Relaxed structures: HfSnO4

In HfSnO4 at 3 GPa, every Sn atom was replaced by V, Ge or Zr. Each began in the structure of HfSnO4, and the atoms and the lattice relaxed at 3 GPa within its symmetry.

HfSnO4 (P-4m2), at 3 GPa, relaxed in PBE (VASP):
{"group": "P-4m2", "cell": {"a": 3.579, "c": 5.349}, "sites": [["Hf", "1a", 0, 0, 0], ["O", "2g", 0, 0.5, 0.1818], ["O", "2g", 0, 0.5, 0.6891], ["Sn", "1c", 0.5, 0.5, 0.5]]}

HfVO4 (P-4m2), at 3 GPa, spin-polarized, relaxed in PBE (VASP) (doubtful):
{"group": "P-4m2", "cell": {"a": 3.464, "c": 5.111}, "sites": [["Hf", "1a", 0, 0, 0], ["O", "2g", 0, 0.5, 0.1997], ["O", "2g", 0, 0.5, 0.676], ["V", "1c", 0.5, 0.5, 0.5]]}

HfGeO4 (P-4m2), at 3 GPa, relaxed in PBE (VASP):
{"group": "P-4m2", "cell": {"a": 3.44, "c": 5.391}, "sites": [["Ge", "1c", 0.5, 0.5, 0.5], ["Hf", "1a", 0, 0, 0], ["O", "2g", 0, 0.5, 0.1804], ["O", "2g", 0, 0.5, 0.6601]]}

HfZrO4 (P-4m2), at 3 GPa, relaxed in PBE (VASP):
{"group": "P-4m2", "cell": {"a": 3.59, "c": 5.209}, "sites": [["Hf", "1a", 0, 0, 0], ["O", "2g", 0, 0.5, 0.1962], ["O", "2g", 0, 0.5, 0.7002], ["Zr", "1c", 0.5, 0.5, 0.5]]}
